Monoclinic La3Y3InGa2Ge3 from first principles

La3Y3InGa2Ge3 was modelled from LaYGaGe (Amm2) by replacing 33.3% of the Ga by In in an ordered pattern.

Method
The geometry is from r2SCAN (our DFT code, 500 eV cutoff) under symmetry constraints. Values from the hybrid HSE06 (our DFT code) and PBEsol (our DFT code) follow a separate relaxation.

Computing times, on virtual CPUs of a shared AMD EPYC server
Method | k-points | One run
r2SCAN (our DFT code) | 5×5×5 | 3.1 min on 1 CPU
PBEsol (our DFT code) | 5×5×5 | 2 min on 1 CPU
SCAN+rVV10 (VASP) | 5×5×5 | not given
r2SCAN+SOC (our DFT code) | 5×5×5 | 2.1 min on 6 CPUs
HSE06 (our DFT code) | 5×5×5 | 1.7 min on 8 CPUs
HSEsol+SOC (our DFT code) | 5×5×5 | 14 min on 16 CPUs
One run is the wall time to compute the 12-atom cell from scratch, at fixed geometry with those k-points, plus any analysis of its bands, orbitals and charges, which differs between methods.

HSE06 tends to make a metal's bands too wide and its moments too large, so a GGA is often nearer to measurement. The density of states is a broadened average over interpolated bands, and can be 20% or more from the value at the Fermi level itself.

Structure
The crystal is monoclinic (C2). Its primitive cell in extended XYZ format, in Å:
12
Lattice="4.143 4.4985 0 4.1378 -2.2443 -5.6454 -4.1378 2.2443 -5.6454" pbc="T T T"
In 2.07 0.002 -6.397
Ga 2.053 2.273 -0.826
Ga 2.092 4.473 -6.472
Ge 4.09 4.484 -8.19
Ge 0.055 2.262 -2.545
Ge 4.141 2.251 -2.475
Y 2.07 0.002 -3.098
Y 2.047 2.26 -8.795
Y 2.098 4.486 -3.149
La 0.068 6.697 -5.655
La -0.061 2.293 -5.655
La 4.141 2.251 -5.615

Properties
Formation energy (eV/atom): r2SCAN gives −0.825, HSE06 gives −0.835, PBEsol gives −0.750
Volume per atom (Å³): r2SCAN gives 26.26, HSE06 gives 26.26, PBEsol gives 25.28
Bulk modulus (GPa): PBEsol gives 68
Density of states within 0.4 eV of E_F (states/eV per atom): r2SCAN gives 0.67, HSE06 gives 0.57, PBEsol gives 0.75

It has no band gap in r2SCAN, and the states at the Fermi level are mainly Y d and La d. It has none in HSE06 or HSEsol+SOC either. PBEsol in the program GPAW has no result, as it didn't converge within the allowed steps. LDA in the program GPAW has no result, as it didn't converge within the allowed steps.

Stability
At 0 K, r2SCAN finds no imaginary vibration at the zone centre. Its r2SCAN energy of mixing from LaYGaGe and LaYInGe in the Amm2 structure is +5 meV/atom.